Relaxed structures: In2AlN2As

Biaxial strain was applied to In2AlN2As in the (0001) plane. Positive strain is tensile. Indices refer to the conventional cell of the ordered crystal (P3m1). The atoms and the rest of the lattice relaxed, so that the only stress is the imposed one.

In2AlN2As (P3m1), -2% biaxial strain in the (0001) plane, relaxed in r2SCAN (VASP):
{"group": "P3m1", "cell": {"a": 3.574, "c": 18.503}, "sites": [["Al", "1a", 0, 0, 0.3451], ["Al", "1b", "1/3", "2/3", 0.8508], ["As", "1b", "1/3", "2/3", 0.2862], ["As", "1b", "1/3", "2/3", 0.6277], ["In", "1a", 0, 0, 0.7064], ["In", "1a", 0, 0, 0.9889], ["In", "1b", "1/3", "2/3", 0.144], ["In", "1b", "1/3", "2/3", 0.484], ["N", "1a", 0, 0, 0.1058], ["N", "1a", 0, 0, 0.4467], ["N", "1a", 0, 0, 0.8236], ["N", "1b", "1/3", "2/3", 0.9507]]}

In2AlN2As (P3m1), -2% biaxial strain in the (0001) plane, relaxed in PBEsol (VASP):
{"group": "P3m1", "cell": {"a": 3.555, "c": 18.545}, "sites": [["Al", "1a", 0, 0, 0.3462], ["Al", "1b", "1/3", "2/3", 0.8503], ["As", "1b", "1/3", "2/3", 0.2849], ["As", "1b", "1/3", "2/3", 0.6278], ["In", "1a", 0, 0, 0.7073], ["In", "1a", 0, 0, 0.9886], ["In", "1b", "1/3", "2/3", 0.1429], ["In", "1b", "1/3", "2/3", 0.485], ["N", "1a", 0, 0, 0.1052], ["N", "1a", 0, 0, 0.4476], ["N", "1a", 0, 0, 0.8237], ["N", "1b", "1/3", "2/3", 0.9505]]}

In2AlN2As (P3m1), -2% biaxial strain in the (0001) plane, relaxed in GAM (VASP):
{"group": "P3m1", "cell": {"a": 3.645, "c": 18.793}, "sites": [["Al", "1a", 0, 0, 0.3446], ["Al", "1b", "1/3", "2/3", 0.8517], ["As", "1b", "1/3", "2/3", 0.2873], ["As", "1b", "1/3", "2/3", 0.6289], ["In", "1a", 0, 0, 0.7065], ["In", "1a", 0, 0, 0.9886], ["In", "1b", "1/3", "2/3", 0.1437], ["In", "1b", "1/3", "2/3", 0.4828], ["N", "1a", 0, 0, 0.1058], ["N", "1a", 0, 0, 0.4456], ["N", "1a", 0, 0, 0.8239], ["N", "1b", "1/3", "2/3", 0.9505]]}

In2AlN2As (P3m1), -1% biaxial strain in the (0001) plane, relaxed in r2SCAN (VASP):
{"group": "P3m1", "cell": {"a": 3.611, "c": 18.382}, "sites": [["Al", "1a", 0, 0, 0.3446], ["Al", "1b", "1/3", "2/3", 0.8508], ["As", "1b", "1/3", "2/3", 0.2867], ["As", "1b", "1/3", "2/3", 0.6281], ["In", "1a", 0, 0, 0.706], ["In", "1a", 0, 0, 0.9884], ["In", "1b", "1/3", "2/3", 0.1434], ["In", "1b", "1/3", "2/3", 0.4831], ["N", "1a", 0, 0, 0.1062], ["N", "1a", 0, 0, 0.4471], ["N", "1a", 0, 0, 0.824], ["N", "1b", "1/3", "2/3", 0.9514]]}

In2AlN2As (P3m1), -1% biaxial strain in the (0001) plane, relaxed in PBEsol (VASP):
{"group": "P3m1", "cell": {"a": 3.591, "c": 18.421}, "sites": [["Al", "1a", 0, 0, 0.3458], ["Al", "1b", "1/3", "2/3", 0.8502], ["As", "1b", "1/3", "2/3", 0.2855], ["As", "1b", "1/3", "2/3", 0.6282], ["In", "1a", 0, 0, 0.7068], ["In", "1a", 0, 0, 0.9881], ["In", "1b", "1/3", "2/3", 0.1423], ["In", "1b", "1/3", "2/3", 0.4841], ["N", "1a", 0, 0, 0.1056], ["N", "1a", 0, 0, 0.4481], ["N", "1a", 0, 0, 0.824], ["N", "1b", "1/3", "2/3", 0.9512]]}

In2AlN2As (P3m1), -1% biaxial strain in the (0001) plane, relaxed in GAM (VASP):
{"group": "P3m1", "cell": {"a": 3.682, "c": 18.694}, "sites": [["Al", "1a", 0, 0, 0.3444], ["Al", "1b", "1/3", "2/3", 0.8519], ["As", "1b", "1/3", "2/3", 0.2878], ["As", "1b", "1/3", "2/3", 0.6293], ["In", "1a", 0, 0, 0.7061], ["In", "1a", 0, 0, 0.9882], ["In", "1b", "1/3", "2/3", 0.1431], ["In", "1b", "1/3", "2/3", 0.4822], ["N", "1a", 0, 0, 0.106], ["N", "1a", 0, 0, 0.4459], ["N", "1a", 0, 0, 0.8241], ["N", "1b", "1/3", "2/3", 0.9511]]}

In2AlN2As (P3m1), +1% biaxial strain in the (0001) plane, relaxed in r2SCAN (VASP):
{"group": "P3m1", "cell": {"a": 3.684, "c": 18.118}, "sites": [["Al", "1a", 0, 0, 0.3434], ["Al", "1b", "1/3", "2/3", 0.8509], ["As", "1b", "1/3", "2/3", 0.288], ["As", "1b", "1/3", "2/3", 0.629], ["In", "1a", 0, 0, 0.705], ["In", "1a", 0, 0, 0.9874], ["In", "1b", "1/3", "2/3", 0.1427], ["In", "1b", "1/3", "2/3", 0.4814], ["N", "1a", 0, 0, 0.1069], ["N", "1a", 0, 0, 0.4477], ["N", "1a", 0, 0, 0.8249], ["N", "1b", "1/3", "2/3", 0.9528]]}

In2AlN2As (P3m1), +1% biaxial strain in the (0001) plane, relaxed in PBEsol (VASP):
{"group": "P3m1", "cell": {"a": 3.664, "c": 18.177}, "sites": [["Al", "1a", 0, 0, 0.3448], ["Al", "1b", "1/3", "2/3", 0.8503], ["As", "1b", "1/3", "2/3", 0.2866], ["As", "1b", "1/3", "2/3", 0.629], ["In", "1a", 0, 0, 0.706], ["In", "1a", 0, 0, 0.9871], ["In", "1b", "1/3", "2/3", 0.1412], ["In", "1b", "1/3", "2/3", 0.4823], ["N", "1a", 0, 0, 0.1063], ["N", "1a", 0, 0, 0.4488], ["N", "1a", 0, 0, 0.8249], ["N", "1b", "1/3", "2/3", 0.9525]]}

In2AlN2As (P3m1), +1% biaxial strain in the (0001) plane, relaxed in GAM (VASP):
{"group": "P3m1", "cell": {"a": 3.756, "c": 18.465}, "sites": [["Al", "1a", 0, 0, 0.3431], ["Al", "1b", "1/3", "2/3", 0.8521], ["As", "1b", "1/3", "2/3", 0.2891], ["As", "1b", "1/3", "2/3", 0.6301], ["In", "1a", 0, 0, 0.7051], ["In", "1a", 0, 0, 0.9875], ["In", "1b", "1/3", "2/3", 0.143], ["In", "1b", "1/3", "2/3", 0.4804], ["N", "1a", 0, 0, 0.1066], ["N", "1a", 0, 0, 0.4463], ["N", "1a", 0, 0, 0.8246], ["N", "1b", "1/3", "2/3", 0.9522]]}

In2AlN2As (P3m1), +2% biaxial strain in the (0001) plane, relaxed in r2SCAN (VASP):
{"group": "P3m1", "cell": {"a": 3.72, "c": 18.0}, "sites": [["Al", "1a", 0, 0, 0.3431], ["Al", "1b", "1/3", "2/3", 0.8509], ["As", "1b", "1/3", "2/3", 0.2885], ["As", "1b", "1/3", "2/3", 0.6296], ["In", "1a", 0, 0, 0.7046], ["In", "1a", 0, 0, 0.9867], ["In", "1b", "1/3", "2/3", 0.1419], ["In", "1b", "1/3", "2/3", 0.481], ["N", "1a", 0, 0, 0.107], ["N", "1a", 0, 0, 0.4482], ["N", "1a", 0, 0, 0.8253], ["N", "1b", "1/3", "2/3", 0.9534]]}

In2AlN2As (P3m1), +2% biaxial strain in the (0001) plane, relaxed in PBEsol (VASP):
{"group": "P3m1", "cell": {"a": 3.7, "c": 18.058}, "sites": [["Al", "1a", 0, 0, 0.3445], ["Al", "1b", "1/3", "2/3", 0.8504], ["As", "1b", "1/3", "2/3", 0.2871], ["As", "1b", "1/3", "2/3", 0.6295], ["In", "1a", 0, 0, 0.7057], ["In", "1a", 0, 0, 0.9865], ["In", "1b", "1/3", "2/3", 0.1404], ["In", "1b", "1/3", "2/3", 0.4816], ["N", "1a", 0, 0, 0.1065], ["N", "1a", 0, 0, 0.4492], ["N", "1a", 0, 0, 0.8254], ["N", "1b", "1/3", "2/3", 0.9531]]}

In2AlN2As (P3m1), +2% biaxial strain in the (0001) plane, relaxed in GAM (VASP):
{"group": "P3m1", "cell": {"a": 3.793, "c": 18.365}, "sites": [["Al", "1a", 0, 0, 0.3428], ["Al", "1b", "1/3", "2/3", 0.8521], ["As", "1b", "1/3", "2/3", 0.2896], ["As", "1b", "1/3", "2/3", 0.6306], ["In", "1a", 0, 0, 0.7047], ["In", "1a", 0, 0, 0.9869], ["In", "1b", "1/3", "2/3", 0.1425], ["In", "1b", "1/3", "2/3", 0.4798], ["N", "1a", 0, 0, 0.1067], ["N", "1a", 0, 0, 0.4466], ["N", "1a", 0, 0, 0.8249], ["N", "1b", "1/3", "2/3", 0.9526]]}

In2AlN2As (P3m1), +2% biaxial strain in the (0001) plane, other dimensions held, relaxed in r2SCAN (VASP):
{"group": "P3m1", "cell": {"a": 3.72, "c": 18.237}, "sites": [["Al", "1a", 0, 0, 0.3433], ["Al", "1b", "1/3", "2/3", 0.8512], ["As", "1b", "1/3", "2/3", 0.2884], ["As", "1b", "1/3", "2/3", 0.6297], ["In", "1a", 0, 0, 0.705], ["In", "1a", 0, 0, 0.9872], ["In", "1b", "1/3", "2/3", 0.1425], ["In", "1b", "1/3", "2/3", 0.4811], ["N", "1a", 0, 0, 0.1066], ["N", "1a", 0, 0, 0.4475], ["N", "1a", 0, 0, 0.8248], ["N", "1b", "1/3", "2/3", 0.9527]]}

In2AlN2As (P3m1), +2% biaxial strain in the (0001) plane, other dimensions held, relaxed in PBEsol (VASP):
{"group": "P3m1", "cell": {"a": 3.7, "c": 18.295}, "sites": [["Al", "1a", 0, 0, 0.3447], ["Al", "1b", "1/3", "2/3", 0.8506], ["As", "1b", "1/3", "2/3", 0.2871], ["As", "1b", "1/3", "2/3", 0.6297], ["In", "1a", 0, 0, 0.7059], ["In", "1a", 0, 0, 0.987], ["In", "1b", "1/3", "2/3", 0.1409], ["In", "1b", "1/3", "2/3", 0.482], ["N", "1a", 0, 0, 0.1061], ["N", "1a", 0, 0, 0.4486], ["N", "1a", 0, 0, 0.8248], ["N", "1b", "1/3", "2/3", 0.9525]]}

In2AlN2As (P3m1), +2% biaxial strain in the (0001) plane, other dimensions held, relaxed in GAM (VASP):
{"group": "P3m1", "cell": {"a": 3.793, "c": 18.584}, "sites": [["Al", "1a", 0, 0, 0.3432], ["Al", "1b", "1/3", "2/3", 0.8524], ["As", "1b", "1/3", "2/3", 0.2896], ["As", "1b", "1/3", "2/3", 0.6308], ["In", "1a", 0, 0, 0.705], ["In", "1a", 0, 0, 0.9874], ["In", "1b", "1/3", "2/3", 0.1426], ["In", "1b", "1/3", "2/3", 0.4801], ["N", "1a", 0, 0, 0.1063], ["N", "1a", 0, 0, 0.4461], ["N", "1a", 0, 0, 0.8245], ["N", "1b", "1/3", "2/3", 0.9521]]}
